Relaxed structures: Zr7C3N4

One point defect at a time was put into Zr7C3N4: C vacancy (site 1 of 3); C vacancy (site 2 of 3); Zr vacancy (site 1 of 7). The perfect cell has 42 atoms. Its lattice was held, and the atoms relaxed.

Zr7C3N4 (Cm), relaxed in r2SCAN:
{"group": "Cm", "cell": {"a": 5.686, "b": 3.283, "c": 18.861, "beta": 95.77}, "sites": [["C", "2a", 0.0013, 0, 0.0039], ["C", "2a", 0.285, 0, 0.855], ["C", "2a", 0.3566, 0.5, 0.5698], ["N", "2a", 0.071, 0.5, 0.713], ["N", "2a", 0.1418, 0, 0.4253], ["N", "2a", 0.2156, 0.5, 0.1469], ["N", "2a", 0.4287, 0, 0.2861], ["Zr", "2a", 0.0725, 0, 0.2171], ["Zr", "2a", 0.1432, 0.5, 0.9297], ["Zr", "2a", 0.2133, 0, 0.64], ["Zr", "2a", 0.2851, 0.5, 0.3556], ["Zr", "2a", 0.3577, 0, 0.0724], ["Zr", "2a", 0.4286, 0.5, 0.7865], ["Zr", "2a", 0.4995, 0, 0.4988]]}

Zr7C3N4 (Cm), relaxed in PBEsol:
{"group": "Cm", "cell": {"a": 5.642, "b": 3.257, "c": 18.701, "beta": 95.77}, "sites": [["C", "2a", 0.1434, 0, 0.4302], ["C", "2a", 0.2149, 0.5, 0.1447], ["C", "2a", 0.4988, 0.5, 0.9964], ["N", "2a", 0.0713, 0.5, 0.7139], ["N", "2a", 0.2845, 0, 0.8535], ["N", "2a", 0.3581, 0.5, 0.5744], ["N", "2a", 0.429, 0, 0.2869], ["Zr", "2a", 0.0006, 0.5, 0.5016], ["Zr", "2a", 0.0714, 0, 0.2139], ["Zr", "2a", 0.1422, 0.5, 0.9271], ["Zr", "2a", 0.2148, 0, 0.6443], ["Zr", "2a", 0.2865, 0.5, 0.3597], ["Zr", "2a", 0.3568, 0, 0.0703], ["Zr", "2a", 0.4276, 0.5, 0.783]]}

A neutral C vacancy (site 1 of 3) in Zr7C3N4 (Cm), 42-atom cell, relaxed in r2SCAN:
41
Lattice="4.9241 -2.8429 0 -4.9241 -2.8429 0 1.6414 -0.9476 -18.7654" pbc="T T T"
Zr 1.642 -4.653 -17.407
Zr -0.073 -1.939 -17.407
Zr 3.358 -1.939 -17.407
C 1.642 -2.852 -16.067
C -1.634 -2.839 -16.067
C 4.918 -2.839 -16.068
Zr 1.642 -0.948 -14.782
Zr 0.001 -3.791 -14.734
Zr 3.284 -3.791 -14.734
N 1.641 -4.737 -13.372
N -0.001 -1.896 -13.372
N 3.284 -1.896 -13.372
Zr -1.644 -2.845 -12.01
Zr 1.642 -2.84 -12.01
Zr 4.927 -2.845 -12.012
C 0 -3.791 -10.692
C 3.283 -3.791 -10.692
C 1.642 -0.948 -10.693
Zr 1.64 -4.739 -9.353
Zr 0 -1.894 -9.353
Zr 3.284 -1.896 -9.353
N -1.642 -2.843 -7.974
N 1.641 -2.842 -7.974
N 4.924 -2.843 -7.974
Zr -0.001 -3.793 -6.681
Zr 3.284 -3.789 -6.681
Zr 1.639 -0.946 -6.681
N 1.63 -4.743 -5.377
N -0.001 -1.883 -5.377
N 3.294 -1.902 -5.377
Zr -1.643 -2.843 -4.075
Zr 1.641 -2.842 -4.075
Zr 4.924 -2.843 -4.022
N 0 -3.782 -2.74
N 3.275 -3.795 -2.74
N 1.648 -0.951 -2.737
Zr 1.725 -4.689 -1.426
Zr -0.001 -1.992 -1.426
Zr 3.197 -1.846 -1.426
C -1.641 -2.843 -0.069
C 1.641 -2.843 -0.069

A neutral C vacancy (site 1 of 3) in Zr7C3N4 (Cm), 42-atom cell, relaxed in PBEsol:
41
Lattice="4.8859 -2.8209 0 -4.8859 -2.8209 0 1.6286 -0.9403 -18.6067" pbc="T T T"
Zr 1.629 -4.621 -17.259
Zr -0.069 -1.922 -17.259
Zr 3.329 -1.922 -17.259
C -1.621 -2.817 -15.938
C 1.629 -2.83 -15.938
C 4.879 -2.817 -15.939
Zr 0.001 -3.762 -14.602
Zr 3.258 -3.762 -14.602
Zr 1.63 -0.941 -14.646
N 1.628 -4.701 -13.26
N -0.001 -1.881 -13.26
N 3.259 -1.881 -13.26
Zr -1.631 -2.822 -11.915
Zr 1.629 -2.818 -11.915
Zr 4.889 -2.822 -11.917
C 0 -3.761 -10.603
C 3.258 -3.761 -10.603
C 1.629 -0.94 -10.604
Zr 1.627 -4.702 -9.268
Zr 0 -1.879 -9.268
Zr 3.258 -1.881 -9.269
N -1.629 -2.821 -7.913
N 1.628 -2.82 -7.913
N 4.886 -2.821 -7.913
Zr -0.001 -3.763 -6.627
Zr 3.259 -3.76 -6.627
Zr 1.626 -0.939 -6.626
N 1.618 -4.706 -5.33
N -0.001 -1.869 -5.33
N 3.267 -1.886 -5.329
Zr -1.63 -2.821 -4.039
Zr 1.628 -2.82 -4.039
Zr 4.886 -2.821 -3.988
N 0 -3.753 -2.709
N 3.25 -3.765 -2.709
N 1.635 -0.944 -2.706
Zr 1.71 -4.654 -1.419
Zr -0.001 -1.975 -1.419
Zr 3.175 -1.833 -1.419
C -1.629 -2.821 -0.062
C 1.629 -2.821 -0.062

A neutral C vacancy (site 2 of 3) in Zr7C3N4 (Cm), 42-atom cell, relaxed in r2SCAN:
41
Lattice="4.9241 -2.8429 0 -4.9241 -2.8429 0 1.6414 -0.9476 -18.7654" pbc="T T T"
Zr -1.64 -4.737 -17.445
Zr 1.639 -4.737 -17.443
Zr -0.001 -1.897 -17.445
C 0 -5.682 -16.05
C -1.639 -2.844 -16.049
C 1.638 -2.844 -16.05
Zr 3.282 -3.79 -14.77
Zr 1.641 -0.947 -14.77
Zr 0 -3.79 -14.725
N 1.646 -4.741 -13.365
N -0.001 -1.888 -13.367
N 3.276 -1.898 -13.367
Zr 4.923 -2.947 -12.054
Zr -1.733 -2.79 -12.056
Zr 1.731 -2.79 -12.054
C 3.283 -3.791 -10.691
C 1.641 -0.948 -10.691
Zr 1.727 -4.788 -9.315
Zr 3.2 -1.944 -9.316
Zr 0.001 -1.799 -9.316
N -1.642 -2.843 -7.996
N 1.643 -2.842 -7.993
N 4.925 -2.845 -7.993
Zr -3.281 -3.79 -6.66
Zr 0 -3.791 -6.72
Zr 3.283 -3.792 -6.66
N -1.626 -4.731 -5.366
N 1.626 -4.729 -5.366
N 0.001 -1.912 -5.366
Zr 0.002 -5.684 -4.066
Zr -1.64 -2.844 -4.066
Zr 1.64 -2.845 -4.066
N 0.001 -3.791 -2.758
N 3.283 -3.79 -2.758
N 1.641 -0.948 -2.758
Zr -1.64 -4.737 -1.363
Zr 1.64 -4.737 -1.362
Zr 0 -1.897 -1.363
C -1.642 -2.843 -0.07
C 1.642 -2.843 -0.072
C 4.924 -2.843 -0.072

A neutral C vacancy (site 2 of 3) in Zr7C3N4 (Cm), 42-atom cell, relaxed in PBEsol:
41
Lattice="4.8859 -2.8209 0 -4.8859 -2.8209 0 1.6286 -0.9403 -18.6067" pbc="T T T"
Zr -1.628 -4.701 -17.296
Zr 1.627 -4.701 -17.295
Zr 0 -1.882 -17.296
C 0 -5.638 -15.919
C -1.626 -2.823 -15.919
C 1.625 -2.822 -15.919
Zr 0 -3.761 -14.592
Zr 3.257 -3.761 -14.637
Zr 1.628 -0.94 -14.637
N 1.633 -4.704 -13.25
N -0.001 -1.874 -13.253
N 3.251 -1.883 -13.253
Zr 4.885 -2.922 -11.96
Zr -1.717 -2.77 -11.961
Zr 1.715 -2.77 -11.96
C 3.257 -3.761 -10.601
C 1.629 -0.94 -10.601
Zr 1.712 -4.749 -9.23
Zr 3.176 -1.928 -9.231
Zr 0 -1.786 -9.231
N -1.629 -2.821 -7.937
N 1.63 -2.82 -7.934
N 4.886 -2.823 -7.934
Zr 0 -3.761 -6.662
Zr -3.256 -3.761 -6.606
Zr 3.258 -3.762 -6.606
N -1.615 -4.695 -5.322
N 1.615 -4.694 -5.322
N 0.001 -1.896 -5.322
Zr 0.001 -5.64 -4.029
Zr -1.627 -2.822 -4.029
Zr 1.627 -2.823 -4.029
N 0.001 -3.762 -2.728
N 3.257 -3.761 -2.729
N 1.629 -0.94 -2.729
Zr -1.628 -4.701 -1.361
Zr 1.627 -4.701 -1.36
Zr 0 -1.882 -1.361
C -1.629 -2.821 -0.063
C 1.629 -2.821 -0.065
C 4.886 -2.821 -0.065

A neutral Zr vacancy (site 1 of 7) in Zr7C3N4 (Cm), 42-atom cell, relaxed in r2SCAN:
41
Lattice="4.9241 -2.8429 0 -4.9241 -2.8429 0 1.6414 -0.9476 -18.7654" pbc="T T T"
Zr 1.642 -4.708 -17.48
Zr 0.025 -1.909 -17.479
Zr 3.257 -1.91 -17.48
C 1.642 -2.843 -16.063
C 0 -5.685 -16.026
C -1.642 -2.843 -16.026
Zr -3.284 -3.779 -14.762
Zr -0.011 -3.795 -14.762
Zr 3.293 -3.797 -14.762
N 1.642 -4.735 -13.375
N 0.003 -1.897 -13.379
N 3.28 -1.897 -13.375
Zr 0.001 -5.685 -12.011
Zr -1.642 -2.844 -12.011
Zr 1.644 -2.844 -12.019
C 0.002 -3.787 -10.694
C 3.285 -3.792 -10.693
C 1.639 -0.951 -10.694
Zr 1.642 -4.735 -9.353
Zr 0.003 -1.897 -9.373
Zr 3.28 -1.897 -9.353
N -1.637 -2.84 -7.971
N 1.638 -2.841 -7.976
N 4.924 -2.848 -7.971
Zr 0.004 -3.773 -6.697
Zr 3.292 -3.796 -6.697
Zr 1.628 -0.96 -6.697
N 1.641 -4.738 -5.368
N 0 -1.896 -5.361
N 3.282 -1.895 -5.368
Zr 4.923 -2.893 -3.987
Zr -1.599 -2.817 -3.987
Zr 1.597 -2.817 -3.982
N 0.001 -3.891 -2.887
N -3.195 -3.741 -2.887
N 3.194 -3.739 -2.886
Zr 1.642 -4.737 -1.306
Zr 3.282 -1.896 -1.306
C 0 -5.564 -0.022
C -1.747 -2.904 -0.022
C 1.747 -2.904 -0.02

A neutral Zr vacancy (site 1 of 7) in Zr7C3N4 (Cm), 42-atom cell, relaxed in PBEsol:
41
Lattice="4.8859 -2.8209 0 -4.8859 -2.8209 0 1.6286 -0.9403 -18.6067" pbc="T T T"
Zr 1.628 -4.675 -17.332
Zr 0.021 -1.893 -17.331
Zr 3.235 -1.893 -17.332
C 0 -5.641 -15.903
C -1.629 -2.821 -15.903
C 1.629 -2.821 -15.936
Zr -3.258 -3.75 -14.632
Zr -0.01 -3.766 -14.632
Zr 3.267 -3.767 -14.632
N 1.629 -4.699 -13.266
N 0.002 -1.882 -13.269
N 3.255 -1.882 -13.266
Zr 0 -5.641 -11.916
Zr -1.629 -2.822 -11.916
Zr 1.63 -2.822 -11.923
C 0.001 -3.758 -10.604
C 3.259 -3.762 -10.603
C 1.627 -0.943 -10.604
Zr 1.629 -4.7 -9.268
Zr 0.002 -1.882 -9.284
Zr 3.256 -1.882 -9.268
N -1.625 -2.819 -7.909
N 1.626 -2.819 -7.912
N 4.886 -2.825 -7.909
Zr 3.266 -3.766 -6.634
Zr 0.002 -3.747 -6.635
Zr 1.618 -0.949 -6.635
N 1.629 -4.701 -5.315
N 0.001 -1.881 -5.318
N 3.257 -1.881 -5.315
Zr 4.885 -2.873 -3.954
Zr -1.584 -2.795 -3.954
Zr 1.584 -2.795 -3.953
N 0.001 -3.853 -2.837
N -3.177 -3.716 -2.837
N 3.177 -3.715 -2.837
Zr 1.629 -4.701 -1.319
Zr 3.257 -1.882 -1.319
C 0 -5.538 -0.024
C -1.719 -2.873 -0.024
C 1.719 -2.873 -0.023
